Magnetic moments of Sc6Fe16Ge7 (Fm-3m)

The starting structure is that of Zr6Ni16Ge7 (Fm-3m), with Ni replaced by Fe, and Zr replaced by Sc.

Method
VASP relaxed the atoms and the lattice in PBE, with PBE PAW potentials (Sc_sv, Fe_pv, Ge_d), a 520 eV cutoff, Gaussian smearing of 0.1 eV and 4×4×4 k-points along the computed cell's own vectors. The spins are collinear and spin–orbit coupling is left out, so no moment has an orbital part. An atom's moment is the part within a sphere round it, so the atoms' moments needn't add up to the cell's. In a test, such moments on V to Ni lay typically 0.2 to 0.4 μB from measured ordered moments. In a test, a search of spin orders like the one below ended with antiparallel spins for three in four known antiferromagnets, and with parallel ones for seven in eight ferromagnets.

Computing times, on virtual CPUs of a shared Intel Xeon server
Method | k-points | Work | Runs | Total CPU time
PBE (VASP) | 4×4×4 | 1 cell of 29 atoms, relaxed | 5 | 41 h
A total includes any relaxation, mostly from another method's geometry, and further runs for band edges, spin states, other properties or references, whose cells and meshes can differ.

The PBE formation energy is against the pure elements, each relaxed by the same method, and has no fitted corrections. In a test on known compounds, such values lay typically 0.05 eV per atom from measured enthalpies, and over 0.18 in one case of ten. It doesn't show whether the crystal is stable against other compounds.

Results
Property | Method and value
Net spin moment of the 29-atom cell | PBE gives 7.23 μB
Formation energy | PBE gives −0.310 eV/atom
Volume | PBE gives 13.72 Å³ per atom

In PBE the state given has antiparallel spins that don't cancel, and no gap or one of under 0.1 eV. Its spins started with sizes of 3 μB on Fe. The crystal was first relaxed from a start with parallel spins, and two other patterns of signs were then tried at that geometry. The first state is the one given. The nearest other had antiparallel spins that cancel, and lay 28 meV per atom of Fe above it. An order that wasn't tried may lie lower. The relaxation kept the symmetry of the atoms and their starting spins. Any distortions of under 0.02 Å were then averaged out.

Structure
The crystal is cubic (Fm-3m). Its 29-atom cell in extended XYZ format, in Å:
29
Lattice="0 5.8383 5.8383 5.8383 0 5.8383 5.8383 5.8383 0" pbc="T T T"
Sc 9.205 5.838 5.838
Sc 5.838 2.472 5.838
Sc 2.472 5.838 5.838
Sc 5.838 9.205 5.838
Sc 5.838 5.838 9.205
Sc 5.838 5.838 2.472
Fe 4.396 4.396 4.396
Fe 9.598 7.917 7.917
Fe 4.396 4.396 7.281
Fe 3.76 3.76 2.078
Fe 7.917 7.917 9.598
Fe 2.078 2.078 2.078
Fe 9.598 9.598 9.598
Fe 7.281 7.281 4.396
Fe 7.917 9.598 7.917
Fe 7.281 7.281 7.281
Fe 7.281 4.396 7.281
Fe 7.281 4.396 4.396
Fe 4.396 7.281 4.396
Fe 3.76 2.078 3.76
Fe 4.396 7.281 7.281
Fe 2.078 3.76 3.76
Ge 2.919 2.919 0
Ge 2.919 5.838 2.919
Ge 5.838 5.838 5.838
Ge 2.919 0 2.919
Ge 2.919 2.919 5.838
Ge 0 2.919 2.919
Ge 5.838 2.919 2.919

Spin moments in μB, in the same order of atoms:
PBE: −0.15 −0.15 −0.15 −0.15 −0.15 −0.15 1.37 −0.26 1.37 −0.26 −0.26 −0.26 −0.26 1.37 −0.26 1.37 1.37 1.37 1.37 −0.26 1.37 −0.26 −0.01 −0.01 −0.05 −0.01 −0.01 −0.01 −0.01